Computed properties of VNbW2C2 (Pm)

VNbW2C2 was built from TaNbW2C2 (Pm; itself made from Ta2C by substitution) by replacing Ta by V.

The geometry is from r2SCAN (500 eV cutoff) under symmetry constraints. Values from PBEsol follow a separate relaxation.

Computing times, on virtual CPUs of a shared AMD EPYC server
Method | k-points | One run
r2SCAN | 9×13×8 | 2.7 min on 1 CPU
PBEsol | 9×13×8 | 98 s on 1 CPU
r2SCAN+rVV10 | 9×13×8 | 2.9 min on 2 CPUs
HSE06 | 7×11×7 | 2 min on 4 CPUs
HISS | 7×11×7 | 2.1 min on 4 CPUs
One run is the wall time to compute the 6-atom cell from scratch, at fixed geometry with those k-points, plus any analysis of its bands, orbitals and charges, which differs between methods.

The formation energy's elemental references include diamond-cubic C. The plasma energy is the unscreened one, from the bands' slopes on the Fermi surface, which was sampled on a fine grid of its own, and not on the k-mesh. It is not the plasmon's energy, which is shifted by transitions between bands. Among metals that have been measured, Drude fits to optical data mostly come within 10% of such values for simple and noble metals. They are up to about 40% lower for transition metals and their compounds, and lower still for strongly correlated ones. The mean over directions is a root mean square. Spin-orbit coupling can matter with W: in tests on metals with 5d elements, it lowered the plasma energy by 5% typically and 17% at most. The resistivity is only the part that phonons cause in a perfect, ordered crystal, by the Boltzmann equation with harmonic phonons and no thermal expansion. In tests, half of 74 compounds measured 1.1 to 2 times r2SCAN's value, or 1.2 to 2.1 times PBEsol's, in part from their defects. A quarter measured more, carbides often several times as much, and a few about a third less than was computed. Spin-orbit coupling is left out, and can matter with W: in tests with Ta, W, Re, Ir and Pt, leaving it out put the resistivity 4 to 36% low. The mean over directions is the inverse of the mean conductivity, and is near a polycrystal's value.

Property | Method and value
Formation energy (eV/atom) | r2SCAN gives −0.344, PBEsol gives −0.341
Volume per atom (Å³) | r2SCAN gives 12.44, PBEsol gives 12.26
Resistivity from phonons at 300 K (mean over directions), in μΩ cm | r2SCAN gives 14.1, PBEsol gives 12.1
Drude plasma energy (mean over directions), in eV | r2SCAN gives 5.30, PBEsol gives 5.25

It has no band gap in r2SCAN, and the states at the Fermi level are mainly W d and V d. It has none in HSE06 or HISS either.

At 0 K, r2SCAN finds no imaginary vibration in a supercell of 144 atoms.

{"space_group": "Pm (No. 6)", "abc_angstrom": [4.675, 3.04, 5.254], "angles": [90, 90.38, 90], "sites": [["C", "1b", 0.0038, 0.5, 0.0079], ["C", "1a", 0.0149, 0, 0.493], ["Nb", "1b", 0.7389, 0.5, 0.6628], ["V", "1b", 0.2471, 0.5, 0.3322], ["W", "1a", 0.2472, 0, 0.8351], ["W", "1a", 0.7482, 0, 0.169]]}